Crystal record: Rb2SnGeI6 (P4/mmm)

The starting structure is that of RbGeI3 (Pm-3m), with half of the Ge replaced by Sn in one ordered arrangement.

PBEsol: plane-wave DFT (GPAW), gave the structure
HSE06: hybrid DFT (VASP), at the PBEsol geometry
PET-OMAD-S+D3(BJ): machine-learned potential, relaxed for itself

Computing times, on virtual CPUs of a shared server
Method | k-points | One run
PBEsol (GPAW) | 4×4×2 | 3.5 min on 2 CPUs
r2SCAN+rVV10 (VASP) | 4×4×2 | not given
HSE06 (VASP) | 2×2×1 | not given
PET-OMAD-S+D3(BJ) | n/a | under 1 s on 1 CPU
One run is the wall time to compute the 10-atom cell from scratch, at fixed geometry with those k-points, plus any analysis of its bands, orbitals and charges, which differs between methods.

A machine-learned potential finds that this structure, once disturbed, distorts and gains at least 44 meV per atom. Spin-orbit coupling is left out of the properties listed below, though the crystal holds I. The formation energy's elemental references include the I2 molecule.

Band gap (eV): PBEsol gives 0.00, HSE06 gives 0.18
Formation energy (eV/atom): PBEsol gives −1.004, PET-OMAD-S+D3(BJ) gives −1.125
Volume per atom (Å³): PBEsol gives 43.14, PET-OMAD-S+D3(BJ) gives 40.21

It has no band gap in PBEsol.

At 0 K, PET-OMAD-S+D3(BJ) finds it unstable, with imaginary vibration at the zone centre (down to 56i cm⁻¹).

The crystal is tetragonal (P4/mmm). Its primitive cell in extended XYZ format, in Å:
10
Lattice="6.0029 0 0 0 6.0029 0 0 0 11.9716" pbc="T T T"
Ge 0 0 0
Rb 3.001 3.001 2.779
Rb 3.001 3.001 9.192
Sn 0 0 5.986
I 0 0 2.909
I 0 3.001 0
I 3.001 0 0
I 0 0 9.063
I 0 3.001 5.986
I 3.001 0 5.986

Sn has 6 I at 3.00 to 3.08 Å; Ge has 6 I at 2.91 to 3.00 Å.